Relaxed structures: Nb2W2S7Se

In Nb2W2S7Se, every W atom was replaced by Mo or Sn. Each began in the structure of Nb2W2S7Se, and the atoms and the lattice relaxed within its symmetry.

Nb2Mo2S7Se (P3m1), relaxed in r2SCAN+D3(BJ) (VASP):
{"group": "P3m1", "cell": {"a": 3.264, "c": 24.627}, "sites": [["Mo", "1a", 0, 0, 0.3729], ["Mo", "1c", "2/3", "1/3", 0.1266], ["Nb", "1a", 0, 0, 0.8787], ["Nb", "1c", "2/3", "1/3", 0.619], ["S", "1a", 0, 0, 0.0647], ["S", "1a", 0, 0, 0.1884], ["S", "1a", 0, 0, 0.5561], ["S", "1c", "2/3", "1/3", 0.3111], ["S", "1c", "2/3", "1/3", 0.4348], ["S", "1c", "2/3", "1/3", 0.8149], ["S", "1c", "2/3", "1/3", 0.9426], ["Se", "1a", 0, 0, 0.6901]]}

Nb2Mo2S7Se (P3m1), relaxed in rev-vdW-DF2 (VASP):
{"group": "P3m1", "cell": {"a": 3.258, "c": 24.618}, "sites": [["Mo", "1a", 0, 0, 0.3729], ["Mo", "1c", "2/3", "1/3", 0.1266], ["Nb", "1a", 0, 0, 0.8789], ["Nb", "1c", "2/3", "1/3", 0.6188], ["S", "1a", 0, 0, 0.064], ["S", "1a", 0, 0, 0.189], ["S", "1a", 0, 0, 0.5552], ["S", "1c", "2/3", "1/3", 0.3104], ["S", "1c", "2/3", "1/3", 0.4354], ["S", "1c", "2/3", "1/3", 0.8144], ["S", "1c", "2/3", "1/3", 0.9435], ["Se", "1a", 0, 0, 0.691]]}

Nb2Sn2S7Se (P3m1), unstable to distortion according to a learned potential, relaxed in rev-vdW-DF2 (VASP):
{"group": "P3m1", "cell": {"a": 3.479, "c": 24.195}, "sites": [["Nb", "1a", 0, 0, 0.8777], ["Nb", "1c", "2/3", "1/3", 0.6197], ["S", "1a", 0, 0, 0.0567], ["S", "1a", 0, 0, 0.1921], ["S", "1a", 0, 0, 0.5589], ["S", "1c", "2/3", "1/3", 0.3074], ["S", "1c", "2/3", "1/3", 0.4429], ["S", "1c", "2/3", "1/3", 0.8148], ["S", "1c", "2/3", "1/3", 0.9401], ["Se", "1a", 0, 0, 0.6904], ["Sn", "1a", 0, 0, 0.375], ["Sn", "1c", "2/3", "1/3", 0.1244]]}
